Relaxed structures: LiHfNO

In LiHfNO, every Hf atom was replaced by Ti or Zr. Each began in the structure of LiHfNO, and the atoms and the lattice relaxed within its symmetry.

LiHfNO (P-6m2), relaxed in PBEsol (Quantum ESPRESSO):
{"group": "P-6m2", "cell": {"a": 3.614, "c": 4.18}, "sites": [["Hf", "1d", "1/3", "2/3", 0.5], ["Li", "1a", 0, 0, 0], ["N", "1b", 0, 0, 0.5], ["O", "1c", "1/3", "2/3", 0]]}

LiHfNO (P-6m2), relaxed in LDA (GPAW):
{"group": "P-6m2", "cell": {"a": 3.58, "c": 4.154}, "sites": [["Hf", "1d", "1/3", "2/3", 0.5], ["Li", "1a", 0, 0, 0], ["N", "1b", 0, 0, 0.5], ["O", "1c", "1/3", "2/3", 0]]}

LiHfNO (P-6m2), relaxed in rMS-RPBEl (VASP):
{"group": "P-6m2", "cell": {"a": 3.628, "c": 4.197}, "sites": [["Hf", "1d", "1/3", "2/3", 0.5], ["Li", "1a", 0, 0, 0], ["N", "1b", 0, 0, 0.5], ["O", "1c", "1/3", "2/3", 0]]}

LiHfNO (P-6m2), relaxed in SCAN (GPAW):
{"group": "P-6m2", "cell": {"a": 3.606, "c": 4.189}, "sites": [["Hf", "1d", "1/3", "2/3", 0.5], ["Li", "1a", 0, 0, 0], ["N", "1b", 0, 0, 0.5], ["O", "1c", "1/3", "2/3", 0]]}

LiTiNO (P-6m2), relaxed in PBEsol (Quantum ESPRESSO):
{"group": "P-6m2", "cell": {"a": 3.387, "c": 3.988}, "sites": [["Li", "1a", 0, 0, 0], ["N", "1b", 0, 0, 0.5], ["O", "1c", "1/3", "2/3", 0], ["Ti", "1d", "1/3", "2/3", 0.5]]}

LiTiNO (P-6m2), relaxed in LDA (GPAW):
{"group": "P-6m2", "cell": {"a": 3.366, "c": 3.967}, "sites": [["Li", "1a", 0, 0, 0], ["N", "1b", 0, 0, 0.5], ["O", "1c", "1/3", "2/3", 0], ["Ti", "1d", "1/3", "2/3", 0.5]]}

LiTiNO (P-6m2), relaxed in rMS-RPBEl (VASP):
{"group": "P-6m2", "cell": {"a": 3.429, "c": 4.03}, "sites": [["Li", "1a", 0, 0, 0], ["N", "1b", 0, 0, 0.5], ["O", "1c", "1/3", "2/3", 0], ["Ti", "1d", "1/3", "2/3", 0.5]]}

LiTiNO (P-6m2), relaxed in SCAN (GPAW):
{"group": "P-6m2", "cell": {"a": 3.4, "c": 4.009}, "sites": [["Li", "1a", 0, 0, 0], ["N", "1b", 0, 0, 0.5], ["O", "1c", "1/3", "2/3", 0], ["Ti", "1d", "1/3", "2/3", 0.5]]}

LiZrNO (P-6m2), relaxed in LDA (GPAW):
{"group": "P-6m2", "cell": {"a": 3.598, "c": 4.173}, "sites": [["Li", "1a", 0, 0, 0], ["N", "1b", 0, 0, 0.5], ["O", "1c", "1/3", "2/3", 0], ["Zr", "1d", "1/3", "2/3", 0.5]]}

LiZrNO (P-6m2), relaxed in rMS-RPBEl (VASP):
{"group": "P-6m2", "cell": {"a": 3.669, "c": 4.25}, "sites": [["Li", "1a", 0, 0, 0], ["N", "1b", 0, 0, 0.5], ["O", "1c", "1/3", "2/3", 0], ["Zr", "1d", "1/3", "2/3", 0.5]]}

LiZrNO (P-6m2), relaxed in SCAN (GPAW):
{"group": "P-6m2", "cell": {"a": 3.641, "c": 4.219}, "sites": [["Li", "1a", 0, 0, 0], ["N", "1b", 0, 0, 0.5], ["O", "1c", "1/3", "2/3", 0], ["Zr", "1d", "1/3", "2/3", 0.5]]}

LiTiNO (P-6m2), held on the lattice of LiHfNO, relaxed in r2SCAN (VASP):
{"group": "P-6m2", "cell": {"a": 3.607, "c": 4.177}, "sites": [["Li", "1a", 0, 0, 0], ["N", "1b", 0, 0, 0.5], ["O", "1c", "1/3", "2/3", 0], ["Ti", "1d", "1/3", "2/3", 0.5]]}

LiTiNO (P-6m2), held on the lattice of LiHfNO, relaxed in PBEsol (Quantum ESPRESSO):
{"group": "P-6m2", "cell": {"a": 3.614, "c": 4.18}, "sites": [["Li", "1a", 0, 0, 0], ["N", "1b", 0, 0, 0.5], ["O", "1c", "1/3", "2/3", 0], ["Ti", "1d", "1/3", "2/3", 0.5]]}

LiTiNO (P-6m2), held on the lattice of LiHfNO, relaxed in LDA (GPAW):
{"group": "P-6m2", "cell": {"a": 3.58, "c": 4.154}, "sites": [["Li", "1a", 0, 0, 0], ["N", "1b", 0, 0, 0.5], ["O", "1c", "1/3", "2/3", 0], ["Ti", "1d", "1/3", "2/3", 0.5]]}

LiTiNO (P-6m2), held on the lattice of LiHfNO, relaxed in rMS-RPBEl (VASP):
{"group": "P-6m2", "cell": {"a": 3.629, "c": 4.197}, "sites": [["Li", "1a", 0, 0, 0], ["N", "1b", 0, 0, 0.5], ["O", "1c", "1/3", "2/3", 0], ["Ti", "1d", "1/3", "2/3", 0.5]]}

LiTiNO (P-6m2), held on the lattice of LiHfNO, relaxed in SCAN (GPAW):
{"group": "P-6m2", "cell": {"a": 3.606, "c": 4.189}, "sites": [["Li", "1a", 0, 0, 0], ["N", "1b", 0, 0, 0.5], ["O", "1c", "1/3", "2/3", 0], ["Ti", "1d", "1/3", "2/3", 0.5]]}
